Hexagonal Zn3SiAl from first principles

This crystal was built from Zn3GaAl (P63mc) by replacing Ga by Si.

How was it computed?
r2SCAN: meta-GGA DFT (our DFT code), gave the structure
HSE06: hybrid DFT (our DFT code), at the r2SCAN geometry
PBEsol: plane-wave DFT (our DFT code), relaxed for itself

Computing times, on virtual CPUs of a shared AMD EPYC server
Method | k-points | One run
r2SCAN (our DFT code) | 13×13×1 | 29 s on 1 CPU
r2SCAN (VASP) | 13×13×1 | not given
PBEsol (our DFT code) | 13×13×1 | 20 s on 1 CPU
HSE06 (our DFT code) | 12×12×1 | 76 s on 2 CPUs
HSEsol (our DFT code) | 12×12×1 | 79 s on 2 CPUs
One run is the wall time to compute the 10-atom cell from scratch, at fixed geometry with those k-points, plus any analysis of its bands, orbitals and charges, which differs between methods.

A machine-learned potential finds that this structure, once disturbed, distorts and gains at least 33 meV per atom. HSE06 tends to make a metal's bands too wide and its moments too large, so a GGA is often nearer to measurement. The density of states is a broadened average over interpolated bands, and can be 20% or more from the value at the Fermi level itself. A review of the runs doubts the density of states from r2SCAN (our DFT code), PBEsol (our DFT code), HSE06 (our DFT code) and HSEsol (our DFT code), as the k-mesh, or the interpolation on it, may be too coarse.

Where are the atoms?
data_Zn3SiAl
_symmetry_space_group_name_H-M 'P63mc'
_symmetry_Int_Tables_number 186
_cell_length_a 2.809
_cell_length_b 2.809
_cell_length_c 21.732
_cell_angle_alpha 90
_cell_angle_beta 90
_cell_angle_gamma 120
loop_
_atom_site_label
_atom_site_fract_x
_atom_site_fract_y
_atom_site_fract_z
Al1 0.3333 0.6667 0.4001
Zn1 0 0 0.0017
Zn2 0.3333 0.6667 0.1007
Zn3 0.6667 0.3333 0.2988
Si1 0 0 0.1997

What does the calculation predict?
Property | r2SCAN | HSE06 | PBEsol
Formation energy (eV/atom) | 0.187 | n/a | 0.117
Volume per atom (Å³) | 14.85 | n/a | 14.76
Bulk modulus (GPa) | n/a | n/a | 85
Density of states at E_F (states/eV per atom) | 0.24 | 0.34 | 0.26
Highest phonon at Γ (cm⁻¹) | n/a | n/a | 264

It has no band gap in r2SCAN. It has none in HSE06 or HSEsol either. With 17×17×2 k-points in place of 13×13×1, r2SCAN gives a density of states at E_F of 0.33 states/eV per atom.

What is known of its stability?
At 0 K, PBEsol finds no imaginary vibration at the zone centre, though the machine-learned potential PET-OMat-S finds almost no stiffness against one strain. In r2SCAN it is unstable against its elements.